Relaxed structures: SrAg6Zn6

One point defect at a time was put into SrAg6Zn6: Zn vacancy (site 1 of 3); Ag interstitial. The perfect cell has 26 atoms. Its lattice was held, and the atoms relaxed.

SrAg6Zn6 (C2/m), relaxed in r2SCAN+SOC:
{"group": "C2/m", "cell": {"a": 10.67, "b": 9.253, "c": 5.159, "beta": 118.66}, "sites": [["Ag", "4g", 0, 0.351, 0], ["Ag", "4h", 0, 0.2107, 0.5], ["Ag", "4i", 0.1511, 0.5, 0.6524], ["Sr", "2a", 0, 0, 0], ["Zn", "4e", 0.25, 0.25, 0], ["Zn", "4f", 0.25, 0.25, 0.5], ["Zn", "4i", 0.2328, 0, 0.7321]]}

A neutral Zn vacancy (site 1 of 3) in SrAg6Zn6 (C2/m), 26-atom cell, relaxed in r2SCAN:
25
Lattice="-2.5694 4.6293 -4.6761 -2.5694 -4.6293 -4.6761 -7.7506 4.6293 4.6994" pbc="T T T"
Zn -6.47 2.279 -7.018
Ag -5.152 0 -6.104
Ag -7.76 1.371 -4.698
Ag -5.161 2.535 -4.696
Ag -10.293 2.724 -4.66
Sr -7.626 4.629 -4.612
Sr -2.661 4.629 -4.647
Ag -5.179 0 -3.234
Zn -10.297 4.629 -2.495
Zn -11.603 2.328 -2.326
Zn -9.014 2.321 -2.314
Zn -6.426 2.342 -2.316
Zn -3.9 2.35 -2.342
Zn -11.603 6.931 -2.326
Zn -9.014 6.938 -2.314
Zn -6.426 6.917 -2.316
Zn -2.573 0 -2.183
Zn -7.753 0 -2.144
Ag -7.719 4.629 -1.365
Ag -7.724 1.905 0.016
Ag -2.592 2.095 -0.02
Ag -10.287 3.245 0.034
Ag -5.191 3.258 -0.022
Ag -10.287 6.013 0.034
Ag -7.74 4.629 1.442

A neutral Zn vacancy (site 1 of 3) in SrAg6Zn6 (C2/m), 26-atom cell, relaxed in PBEsol:
25
Lattice="-2.5464 4.5904 -4.6246 -2.5464 -4.5904 -4.6246 -7.6838 4.5904 4.6492" pbc="T T T"
Zn -6.413 2.239 -6.944
Ag -5.095 0 -6.024
Ag -7.688 1.358 -4.637
Ag -5.116 2.531 -4.649
Ag -10.204 2.699 -4.609
Sr -7.569 4.59 -4.566
Sr -2.629 4.59 -4.597
Ag -5.132 0 -3.206
Zn -10.205 4.59 -2.475
Zn -11.502 2.305 -2.3
Zn -8.937 2.298 -2.288
Zn -6.368 2.339 -2.293
Zn -3.867 2.352 -2.319
Zn -6.368 6.841 -2.293
Zn -8.937 6.883 -2.288
Zn -7.68 0 -2.108
Zn -2.557 0 -2.143
Ag -7.656 4.59 -1.345
Ag -7.658 1.892 0.015
Ag -2.569 2.06 -0.024
Ag -10.203 3.219 0.036
Ag -5.141 3.232 -0.012
Ag -10.203 5.961 0.036
Ag -7.676 4.59 1.422
Zn -8.955 2.285 2.324

A neutral Zn vacancy (site 1 of 3) in SrAg6Zn6 (C2/m), 26-atom cell, relaxed in r2SCAN+SOC:
25
Lattice="-2.5692 4.6267 -4.6754 -2.5692 -4.6267 -4.6754 -7.7482 4.6267 4.698" pbc="T T T"
Zn -6.469 2.277 -7.017
Ag -5.151 0 -6.104
Ag -7.758 1.37 -4.697
Ag -5.16 2.532 -4.696
Ag -10.291 2.722 -4.66
Sr -7.624 4.627 -4.612
Sr -2.661 4.627 -4.646
Ag -5.178 0 -3.235
Zn -10.295 4.627 -2.496
Zn -11.6 2.326 -2.326
Zn -9.012 2.319 -2.314
Zn -6.424 2.341 -2.315
Zn -3.9 2.35 -2.341
Zn -11.6 6.927 -2.326
Zn -9.012 6.934 -2.314
Zn -6.424 6.912 -2.315
Zn -2.573 0 -2.183
Zn -7.751 0 -2.144
Ag -7.718 4.627 -1.365
Ag -7.722 1.905 0.016
Ag -2.591 2.095 -0.02
Ag -10.284 3.244 0.033
Ag -5.189 3.257 -0.022
Ag -10.284 6.01 0.033
Ag -7.738 4.627 1.441

A neutral Ag interstitial in SrAg6Zn6 (C2/m), 26-atom cell, relaxed in r2SCAN:
27
Lattice="-2.5694 4.6293 -4.6761 -2.5694 -4.6293 -4.6761 -7.7506 4.6293 4.6994" pbc="T T T"
Zn -6.556 2.318 -7.001
Ag -5.197 0.007 -6.11
Ag -5.3 2.883 -4.769
Ag -7.688 1.431 -4.696
Ag -2.992 -1.453 -4.59
Ag -2.992 1.467 -4.59
Ag -5.266 0.007 -3.304
Ag -10.593 4.636 -3.04
Zn -4.807 4.636 -2.892
Zn -9.148 2.331 -2.491
Zn -1.393 -2.278 -2.422
Zn -6.514 2.222 -2.447
Zn -1.393 2.292 -2.422
Zn -3.987 2.325 -2.325
Zn -7.849 0.007 -2.231
Zn -2.683 0.007 -2.232
Ag -6.856 4.636 -1.555
Zn -9.146 4.636 -1.043
Ag -7.918 2.191 -0.169
Ag -7.918 7.082 -0.169
Ag -2.73 1.76 -0.093
Sr -5.378 0.007 -0.048
Ag -5.118 3.212 -0.02
Ag -7.783 4.636 1.295
Zn -6.578 2.312 2.185
Zn -3.944 2.421 2.229
Sr -7.77 4.636 4.432

A neutral Ag interstitial in SrAg6Zn6 (C2/m), 26-atom cell, relaxed in PBEsol:
27
Lattice="-2.5464 4.5904 -4.6246 -2.5464 -4.5904 -4.6246 -7.6838 4.5904 4.6492" pbc="T T T"
Zn -6.499 2.306 -6.913
Ag -5.13 0.007 -6.032
Ag -5.262 2.881 -4.708
Ag -7.623 1.413 -4.647
Ag -2.981 -1.451 -4.542
Ag -2.981 1.464 -4.542
Ag -5.225 0.007 -3.272
Ag -10.495 4.597 -3.018
Zn -4.734 4.597 -2.843
Zn -9.066 2.324 -2.472
Zn -1.382 -2.263 -2.398
Zn -6.455 2.198 -2.417
Zn -1.382 2.277 -2.398
Zn -3.952 2.298 -2.288
Zn -7.782 0.007 -2.18
Zn -2.649 0.007 -2.214
Ag -6.803 4.597 -1.563
Zn -9.071 4.597 -1.01
Ag -7.857 2.176 -0.171
Ag -7.857 7.019 -0.171
Sr -5.337 0.007 -0.053
Ag -2.715 1.723 -0.083
Ag -5.076 3.191 -0.023
Ag -7.694 4.597 1.277
Zn -6.519 2.28 2.152
Zn -3.909 2.406 2.208
Sr -7.703 4.597 4.38

A neutral Ag interstitial in SrAg6Zn6 (C2/m), 26-atom cell, relaxed in r2SCAN+SOC:
27
Lattice="-2.5692 4.6267 -4.6754 -2.5692 -4.6267 -4.6754 -7.7482 4.6267 4.698" pbc="T T T"
Zn -6.556 2.316 -7
Ag -5.197 0.007 -6.11
Ag -5.297 2.878 -4.769
Ag -7.686 1.431 -4.694
Ag -2.989 -1.451 -4.588
Ag -2.989 1.465 -4.588
Ag -5.265 0.007 -3.304
Ag -10.593 4.634 -3.043
Zn -4.808 4.634 -2.894
Zn -9.146 2.329 -2.492
Zn -1.393 -2.278 -2.421
Zn -6.512 2.221 -2.446
Zn -1.393 2.292 -2.421
Zn -3.986 2.324 -2.324
Zn -7.848 0.007 -2.231
Zn -2.683 0.007 -2.229
Ag -6.852 4.634 -1.552
Zn -9.144 4.634 -1.05
Ag -7.917 2.19 -0.17
Ag -7.917 7.077 -0.17
Ag -2.728 1.762 -0.093
Sr -5.376 0.007 -0.048
Ag -5.117 3.21 -0.019
Ag -7.785 4.634 1.294
Zn -6.577 2.312 2.183
Zn -3.943 2.419 2.229
Sr -7.769 4.634 4.429
